Relaxed structures: Ga2AlAs3

In Ga2AlAs3, one As atom in 12 (next to 3 Al and 1 Ga) was replaced by Ge, Se or Te. All runs used one cell of 24 atoms, in which the atoms and the lattice relaxed.

Ge substituting for As (next to 3 Al and 1 Ga) in Ga2AlAs3 (P3m1), 1 in 12, relaxed in PBEsol (GPAW):
{"group": "P3m1", "cell": {"a": 8.042, "c": 9.888}, "sites": [["Al", "1b", "1/3", "2/3", 0.6648], ["Al", "3d", 0.3324, 0.1662, 0.6674], ["As", "1b", "1/3", "2/3", 0.9135], ["As", "1c", "2/3", "1/3", 0.2528], ["As", "3d", 0.1662, 0.3325, 0.2479], ["As", "3d", 0.3354, 0.1677, 0.9166], ["As", "3d", 0.5001, 0.0003, 0.5832], ["Ga", "1a", 0, 0, 0.3383], ["Ga", "1c", "2/3", "1/3", 0.0047], ["Ga", "3d", 0.0018, 0.5009, 0.3334], ["Ga", "3d", 0.1671, 0.3342, 0.9994], ["Ge", "1a", 0, 0, 0.5824]]}

Se substituting for As (next to 3 Al and 1 Ga) in Ga2AlAs3 (P3m1), 1 in 12, relaxed in PBEsol (GPAW):
{"group": "P3m1", "cell": {"a": 8.093, "c": 9.842}, "sites": [["Al", "1b", "1/3", "2/3", 0.6693], ["Al", "3d", 0.3429, 0.1714, 0.6697], ["As", "1b", "1/3", "2/3", 0.9184], ["As", "1c", "2/3", "1/3", 0.2477], ["As", "3d", 0.0021, 0.501, 0.5833], ["As", "3d", 0.1683, 0.3366, 0.252], ["As", "3d", 0.3315, 0.1658, 0.9179], ["Ga", "1a", 0, 0, 0.3185], ["Ga", "1c", "2/3", "1/3", 0.9966], ["Ga", "3d", 0.1672, 0.3345, 0.0007], ["Ga", "3d", 0.5016, 0.0032, 0.3315], ["Se", "1a", 0, 0, 0.5841]]}

Te substituting for As (next to 3 Al and 1 Ga) in Ga2AlAs3 (P3m1), 1 in 12, relaxed in PBEsol (GPAW):
{"group": "P3m1", "cell": {"a": 8.147, "c": 9.893}, "sites": [["Al", "1b", "1/3", "2/3", 0.6673], ["Al", "3d", 0.3597, 0.1798, 0.675], ["As", "1b", "1/3", "2/3", 0.915], ["As", "1c", "2/3", "1/3", 0.2522], ["As", "3d", 0.0031, 0.5016, 0.5827], ["As", "3d", 0.1694, 0.3388, 0.2488], ["As", "3d", 0.3343, 0.1672, 0.9215], ["Ga", "1a", 0, 0, 0.3069], ["Ga", "1c", "2/3", "1/3", 0.0031], ["Ga", "3d", 0.1682, 0.3363, 0.9983], ["Ga", "3d", 0.501, 0.002, 0.3311], ["Te", "1a", 0, 0, 0.5834]]}
